Tetragonal LaCrO4 from first principles

This crystal was derived from LaMoO4 (I41/a) by replacing Mo by Cr.

How was it computed?
r2SCAN: meta-GGA DFT (VASP), gave the structure
PBEsol: plane-wave DFT (Quantum ESPRESSO), relaxed for itself
PET-OMat-S: machine-learned potential, relaxed for itself

Computing times, on virtual CPUs of a shared Intel Xeon server
Method | k-points | One run
r2SCAN (VASP) | 8×8×8 | not given
PBEsol (Quantum ESPRESSO) | 8×8×8 | 5.8 min on 16 CPUs
PET-OMat-S | n/a | under 1 s on 1 CPU
PBEsol+DMFT (w2dynamics) | 8×8×8 | not given
One run is the wall time to compute the 12-atom cell from scratch, at fixed geometry with those k-points, plus any analysis of its bands, orbitals and charges, which differs between methods. DMFT's k-points and times are for primitive cells, which can have fewer atoms, and one run covers its bands and all the iterations of its loop.

r2SCAN tends to overstate a metal's moments. r2SCAN often misses the gap of magnetic compounds like this one. Bulk LaCrO4 was computed with parallel spins. At its relaxed geometry under PBEsol, one antiparallel start ends about 20 meV per magnetic atom higher, and no other order was tried. That test may not hold for r2SCAN, which finds much larger moments.

What does the calculation predict?
Property | r2SCAN | PBEsol | PET-OMat-S
Formation energy (eV/atom) | −2.803 | −2.662 | n/a
Spin moment per atom (μB) | 0.17 | 0.17 | n/a
Volume per atom (Å³) | 13.41 | 13.08 | 13.67
Bulk modulus (GPa) | n/a | n/a | 119

It has no band gap in r2SCAN, and the states at the Fermi level are mainly Cr d and O p. Dynamical mean-field theory (PBEsol+DMFT in w2dynamics; U = 5.7 eV and J = 0.7 eV on Cr d; a static U of 8 eV on O p; no 4f states) describes the paramagnet at 600 K. Such results depend on U and J, and some true Mott insulators stay metals. The paramagnet is a Fermi liquid. It has a mass enhancement of 2.2 and unscreened d moments of up to 1.0 μB.

What is known of its stability?
At 0 K, PET-OMat-S finds no imaginary vibration at the zone centre.

Where are the atoms?
The crystal is tetragonal (I41/a). Its primitive cell in POSCAR format:
LaCrO4
1.0
-2.5938 2.5938 5.9792
2.5938 -2.5938 5.9792
2.5938 2.5938 -5.9792
O Cr La
8 2 2
Direct
0.6772 0.5502 0.3778
0.0728 0.6998 0.1222
0.3002 0.4224 0.3729
0.4498 0.8276 0.1271
0.1724 0.2994 0.6222
0.5776 0.9506 0.8778
0.0494 0.9272 0.6271
0.7006 0.3228 0.8729
0.25 0.75 0.5
0.5 0.5 0
0.75 0.25 0.5
0 0 0